Relaxed structures: SiSn

In SiSn, every Sn atom was replaced by C or Ge. Each began in the structure of SiSn, and the atoms and the lattice relaxed within its symmetry.

SiSn (P-6m2), unstable to distortion according to a learned potential, relaxed in PBE:
{"group": "P-6m2", "cell": {"a": 4.218, "c": 14.303}, "sites": [["Si", "2g", 0, 0, 0.0834], ["Si", "2h", "1/3", "2/3", 0.1253], ["Sn", "2g", 0, 0, 0.4013], ["Sn", "2h", "1/3", "2/3", 0.3094]]}

SiGe (P-6m2), held on the lattice of SiSn, relaxed in PBE:
{"group": "P-6m2", "cell": {"a": 4.218, "c": 14.303}, "sites": [["Ge", "2g", 0, 0, 0.4025], ["Ge", "2h", "1/3", "2/3", 0.3354], ["Si", "2g", 0, 0, 0.0899], ["Si", "2h", "1/3", "2/3", 0.1484]]}
